Tetragonal Au2CuPSe4 from first principles

Au2CuPSe4 was derived from Ag2CuPSe4 (I-4) by replacing Ag by Au.

Method
The geometry is from r2SCAN (our DFT code, 500 eV cutoff) under symmetry constraints. Values from the hybrid HSE06 (VASP), PBEsol (our DFT code) and the machine-learned potential MACE-MPA-0 follow a separate relaxation.

Computing times, on virtual CPUs of a shared AMD EPYC server
Method | k-points | One run
r2SCAN (our DFT code) | 6×6×6 | 80 s on 1 CPU
PBEsol (our DFT code) | 6×6×6 | 51 s on 1 CPU
MS-PBEl (VASP) | 6×6×6 | not given
HSE06 (VASP) | 3×3×3 | not given
MACE-MPA-0 | n/a | under 1 s on 1 CPU
One run is the wall time to compute the 8-atom cell from scratch, at fixed geometry with those k-points, plus any analysis of its bands, orbitals and charges, which differs between methods. Semilocal runs correct the energies, forces and stresses of HSE06 (VASP) for a coarse k-mesh, and a single run's time leaves them out.

A machine-learned potential finds that this structure, once disturbed, distorts and gains at least 46 meV per atom. The formation energy's elemental references include orthorhombic P. The HSE06 k-mesh is coarse, which can put its gap about 0.1 eV off.

Structure
The crystal is tetragonal (I-4). Its primitive cell in POSCAR format:
Au2CuPSe4
1.0
-2.9133 2.9133 5.4156
2.9133 -2.9133 5.4156
2.9133 2.9133 -5.4156
P Cu Se Au
1 1 4 2
Direct
0.75 0.25 0.5
0.5 0.5 0
0.4166 0.8885 0.0502
0.1115 0.1617 0.5281
0.8383 0.3664 0.9498
0.6336 0.5834 0.4719
0 0 0
0.25 0.75 0.5

Cu has 4 Se at 2.39 Å; P has 4 Se at 2.28 Å; Au has 4 Se at 2.59 to 2.63 Å.

Stability
At 0 K, r2SCAN finds it unstable, with imaginary vibration at the zone centre (down to 29i cm⁻¹).

Properties
Property | r2SCAN | HSE06 | PBEsol | MACE-MPA-0
Band gap (eV) | 0.00 | 0.56 | 0.00 | n/a
Formation energy (eV/atom) | −0.024 | −0.073 | 0.019 | −0.024
Volume per atom (Å³) | 22.98 | 23.05 | 22.48 | 23.69
Harmonic-mean electron mass (m_e) | n/a | 0.066 | n/a | n/a

It has no band gap in r2SCAN.